Relaxed structures: Ga3AlAs4

One point defect at a time was put into Ga3AlAs4: Ga-on-Al antisite; Ga vacancy (site 1 of 3). The perfect cell has 32 atoms. Its lattice was held, and the atoms relaxed.

A neutral Ga-on-Al antisite in Ga3AlAs4 (Cm), 32-atom cell, relaxed in PBE (GPAW):
32
Lattice="-3.2667 -4.0655 6.2227 -3.2667 4.0655 6.2227 -11.8379 4.0655 -6.2184" pbc="T T T"
Ga -9.969 4.066 -2.587
Al -6.467 2.033 -2.075
As -11.816 4.066 -0.911
Ga -4.045 0.002 0.519
Ga -11.6 2.033 0.519
Ga -11.599 6.098 0.519
Ga -8.097 -0.002 1.038
Ga -8.097 4.067 1.038
As -1.834 0 1.692
As -9.386 2.033 1.682
As -5.881 -0.001 2.204
As -13.433 2.033 2.207
As -13.435 6.098 2.205
Ga -5.678 -2.033 3.636
Ga -5.68 2.033 3.632
Ga -13.236 4.065 3.636
Al -2.185 0.001 4.148
Ga -9.733 2.033 4.15
As -3.454 -2.033 4.789
As -11.014 -0.009 4.793
As -3.455 2.033 4.788
As -11.014 4.074 4.793
As -7.527 -2.033 5.308
As -7.515 2.033 5.317
As -15.082 4.065 5.312
Ga -7.312 -0.002 6.741
Ga -3.811 -2.033 7.259
Ga -3.813 2.033 7.257
As -5.101 0 7.915
As -12.654 2.033 7.916
As -9.148 0.001 8.427
Al -5.452 -0.001 10.371

A neutral Ga vacancy (site 1 of 3) in Ga3AlAs4 (Cm), 32-atom cell, spin-polarized, relaxed in PBE (GPAW):
31
Lattice="-3.2667 -4.0655 6.2227 -3.2667 4.0655 6.2227 -11.8379 4.0655 -6.2184" pbc="T T T"
Ga -10.002 4.094 -2.583
Al -6.496 2.033 -2.084
Al -13.955 4.066 -2.038
As -11.784 3.935 -0.816
Ga -4.039 -0.002 0.521
Ga -11.608 6.098 0.465
Ga -8.159 0.047 1.04
Ga -8.159 4.019 1.04
Ga -15.582 2.033 1.067
Ga -15.625 6.098 1.054
As -9.564 2.033 1.611
As -1.819 0.004 1.699
As -13.302 2.033 2.102
As -5.902 0.011 2.198
As -13.411 6.098 2.213
Ga -5.676 -2.033 3.634
Ga -5.658 2.033 3.649
Ga -13.269 4.037 3.64
Al -9.76 2.033 4.096
Al -17.221 4.065 4.185
As -3.448 -2.033 4.784
As -11.025 0.004 4.789
As -3.43 2.033 4.797
As -11.025 4.061 4.789
As -7.538 -2.033 5.304
As -7.54 2.033 5.292
As -15.051 4.196 5.407
Ga -7.306 0.002 6.743
As -5.086 -0.004 7.922
As -12.668 2.033 7.904
As -9.169 -0.011 8.42
